Tetragonal Fe6SbSi from first principles

Fe6SbSi was built from Fe6SnSi (P4/mmm) by replacing Sn by Sb.

PBEsol: plane-wave DFT (our DFT code), gave the structure
PET-OMat-S: machine-learned potential, relaxed for itself
r2SCAN: meta-GGA DFT (our DFT code), relaxed for itself
SOGGA11: plane-wave DFT (VASP), relaxed for itself

Computing times, on virtual CPUs of a shared AMD EPYC server
Method | k-points | One run
PBEsol (our DFT code) | 9×9×6 | 60 s on 1 CPU
SOGGA11 (VASP) | 9×9×6 | not given
r2SCAN (our DFT code) | 9×9×6 | 56 s on 1 CPU
PET-OMat-S | n/a | under 1 s on 1 CPU
PBEsol+DMFT (w2dynamics) | 12×12×8 | not given
One run is the wall time to compute the 8-atom cell from scratch, at fixed geometry with those k-points, plus any analysis of its bands, orbitals and charges, which differs between methods. DMFT's k-points and times are for primitive cells, which can have fewer atoms, and one run covers its bands and all the iterations of its loop.

SOGGA11 is a GGA of the Minnesota family, which keeps the gradient expansion to second order and was otherwise fitted to molecules. The density of states is a broadened average over interpolated bands, and can be 20% or more from the value at the Fermi level itself. The spins were started parallel, and another order may lie lower.

The crystal is tetragonal (P4/mmm). Its primitive cell in extended XYZ format, in Å:
8
Lattice="3.9643 0 0 0 3.9643 0 0 0 5.9245" pbc="T T T"
Si 1.982 1.982 0
Fe 0 0 0
Fe 1.982 1.982 2.962
Fe 0 1.982 1.376
Fe 0 1.982 4.548
Fe 1.982 0 1.376
Fe 1.982 0 4.548
Sb 0 0 2.962

At 0 K, PBEsol finds no imaginary vibration at the zone centre.

Formation energy (eV/atom): PBEsol gives −0.140, PET-OMat-S gives −0.092, SOGGA11 gives −0.090
Spin moment per atom (μB): PBEsol gives 1.29, r2SCAN gives 1.84, SOGGA11 gives 1.37
Volume per atom (Å³): PBEsol gives 11.64, PET-OMat-S gives 12.08, SOGGA11 gives 12.80
Bulk modulus (GPa): PBEsol gives 209, PET-OMat-S gives 177
Density of states at E_F (states/eV per atom): PBEsol gives 0.76, r2SCAN gives 0.59, SOGGA11 gives 0.92
Shear modulus (GPa): PBEsol gives 77, PET-OMat-S gives 75

It has no band gap in PBEsol, and the states at the Fermi level are mainly Fe d. The hybrid HSE06 in our DFT code has no result, as it relaxes the parent to another structure. Dynamical mean-field theory (PBEsol+DMFT in w2dynamics; U = 6.6 eV and J = 0.82 eV on Fe d; a static U of 2 eV on Sb p) describes the paramagnet at 600 K. Such results depend on U and J, and some true Mott insulators stay metals. The paramagnet is a metal whose carriers scatter off the localised d electrons of Fe, so no mass enhancement is given. It has unscreened d moments of up to 2.4 μB.